Relaxed structures: ScAg2O4

A uniaxial stress strained ScAg2O4 along [001]. Positive strain is tensile. Indices refer to the conventional cell of the ordered crystal (I41/a). The atoms and the rest of the lattice relaxed, so that the only stress is the imposed one.

ScAg2O4 (I41/a), -1.5% uniaxial strain along [001], relaxed in r2SCAN (VASP):
{"group": "I4_1/a", "origin": 2, "cell": {"a": 5.771, "c": 9.665}, "sites": [["Ag", "8d", 0, 0, 0.5], ["O", "16f", 0.1672, 0.0805, 0.3161], ["Sc", "4a", 0, 0.25, 0.125]]}

ScAg2O4 (I41/a), -1.5% uniaxial strain along [001], relaxed in PBEsol (VASP):
{"group": "I4_1/a", "origin": 2, "cell": {"a": 5.744, "c": 9.573}, "sites": [["Ag", "8d", 0, 0, 0.5], ["O", "16f", 0.1673, 0.0814, 0.3153], ["Sc", "4a", 0, 0.25, 0.125]]}

ScAg2O4 (I41/a), -0.75% uniaxial strain along [001], relaxed in r2SCAN (VASP):
{"group": "I4_1/a", "origin": 2, "cell": {"a": 5.757, "c": 9.739}, "sites": [["Ag", "8d", 0, 0, 0.5], ["O", "16f", 0.1674, 0.0804, 0.3168], ["Sc", "4a", 0, 0.25, 0.125]]}

ScAg2O4 (I41/a), -0.75% uniaxial strain along [001], relaxed in PBEsol (VASP):
{"group": "I4_1/a", "origin": 2, "cell": {"a": 5.73, "c": 9.646}, "sites": [["Ag", "8d", 0, 0, 0.5], ["O", "16f", 0.1674, 0.0813, 0.316], ["Sc", "4a", 0, 0.25, 0.125]]}

ScAg2O4 (I41/a), +0.75% uniaxial strain along [001], relaxed in r2SCAN (VASP):
{"group": "I4_1/a", "origin": 2, "cell": {"a": 5.731, "c": 9.886}, "sites": [["Ag", "8d", 0, 0, 0.5], ["O", "16f", 0.168, 0.0801, 0.3182], ["Sc", "4a", 0, 0.25, 0.125]]}

ScAg2O4 (I41/a), +0.75% uniaxial strain along [001], relaxed in PBEsol (VASP):
{"group": "I4_1/a", "origin": 2, "cell": {"a": 5.703, "c": 9.791}, "sites": [["Ag", "8d", 0, 0, 0.5], ["O", "16f", 0.1678, 0.0811, 0.3174], ["Sc", "4a", 0, 0.25, 0.125]]}

ScAg2O4 (I41/a), +1.5% uniaxial strain along [001], relaxed in r2SCAN (VASP):
{"group": "I4_1/a", "origin": 2, "cell": {"a": 5.719, "c": 9.96}, "sites": [["Ag", "8d", 0, 0, 0.5], ["O", "16f", 0.1684, 0.0799, 0.319], ["Sc", "4a", 0, 0.25, 0.125]]}

ScAg2O4 (I41/a), +1.5% uniaxial strain along [001], relaxed in PBEsol (VASP):
{"group": "I4_1/a", "origin": 2, "cell": {"a": 5.69, "c": 9.864}, "sites": [["Ag", "8d", 0, 0, 0.5], ["O", "16f", 0.168, 0.0809, 0.3181], ["Sc", "4a", 0, 0.25, 0.125]]}

ScAg2O4 (I41/a), +1.5% uniaxial strain along [001], other dimensions held, relaxed in r2SCAN (VASP):
{"group": "I4_1/a", "origin": 2, "cell": {"a": 5.744, "c": 9.96}, "sites": [["Ag", "8d", 0, 0, 0.5], ["O", "16f", 0.169, 0.0795, 0.319], ["Sc", "4a", 0, 0.25, 0.125]]}

ScAg2O4 (I41/a), +1.5% uniaxial strain along [001], other dimensions held, relaxed in PBEsol (VASP):
{"group": "I4_1/a", "origin": 2, "cell": {"a": 5.716, "c": 9.864}, "sites": [["Ag", "8d", 0, 0, 0.5], ["O", "16f", 0.1687, 0.0804, 0.3181], ["Sc", "4a", 0, 0.25, 0.125]]}
